Computed properties of SrCd2Al3 (P6/mmm)

SrCd2Al3 was modelled from SrAg2Al3 (P6/mmm) by replacing Ag by Cd.

Our DFT code relaxed the cell in r2SCAN, with our DFT code's soft PAW datasets, plane waves to 500 eV, Gaussian smearing of 0.1 eV. A copy was also relaxed with PBEsol (our DFT code).

Computing times, on virtual CPUs of a shared AMD EPYC server
Method | k-points | One run
r2SCAN (our DFT code) | 7×7×8 | 30 s on 1 CPU
PBEsol (our DFT code) | 7×7×8 | 13 s on 1 CPU
MS2 (GPAW) | 7×7×8 | not given
HSE06 (our DFT code) | 6×6×7 | 36 s on 4 CPUs
One run is the wall time to compute the 6-atom cell from scratch, at fixed geometry with those k-points, plus any analysis of its bands, orbitals and charges, which differs between methods.

The plasma energy is the unscreened one, from the bands' slopes on the Fermi surface, which was sampled on a fine grid of its own, and not on the k-mesh. It is not the plasmon's energy, which is shifted by transitions between bands. Among metals that have been measured, Drude fits to optical data mostly come within 10% of such values for simple and noble metals. They are up to about 40% lower for transition metals and their compounds, and lower still for strongly correlated ones. The mean over directions is a root mean square. The resistivity is only the part that phonons cause in a perfect, ordered crystal, by the Boltzmann equation with harmonic phonons and no thermal expansion. In tests, half of 74 compounds measured 1.1 to 2 times r2SCAN's value, or 1.2 to 2.1 times PBEsol's, in part from their defects. A quarter measured more, carbides often several times as much, and a few about a third less than was computed. The mean over directions is the inverse of the mean conductivity, and is near a polycrystal's value.

The crystal is hexagonal (P6/mmm). Its primitive cell in POSCAR format:
SrCd2Al3
1.0
5.8249 0 0
-2.9125 5.0445 0
0 0 4.5842
Al Sr Cd
3 1 2
Direct
0.5 0 0.5
0.5 0.5 0.5
0 0.5 0.5
0 0 0
0.3333 0.6667 0
0.6667 0.3333 0

Property | Method and value
Formation energy (eV/atom) | r2SCAN gives −0.138, PBEsol gives −0.130
Volume per atom (Å³) | r2SCAN gives 22.45, PBEsol gives 22.01
Resistivity from phonons at 300 K (mean over directions), in μΩ cm | r2SCAN gives 17.0, PBEsol gives 17.5
Drude plasma energy (mean over directions), in eV | r2SCAN gives 6.35, PBEsol gives 6.37

It has no band gap in r2SCAN. It has none in HSE06 either.

At 0 K, r2SCAN finds no imaginary vibration in a supercell of 72 atoms.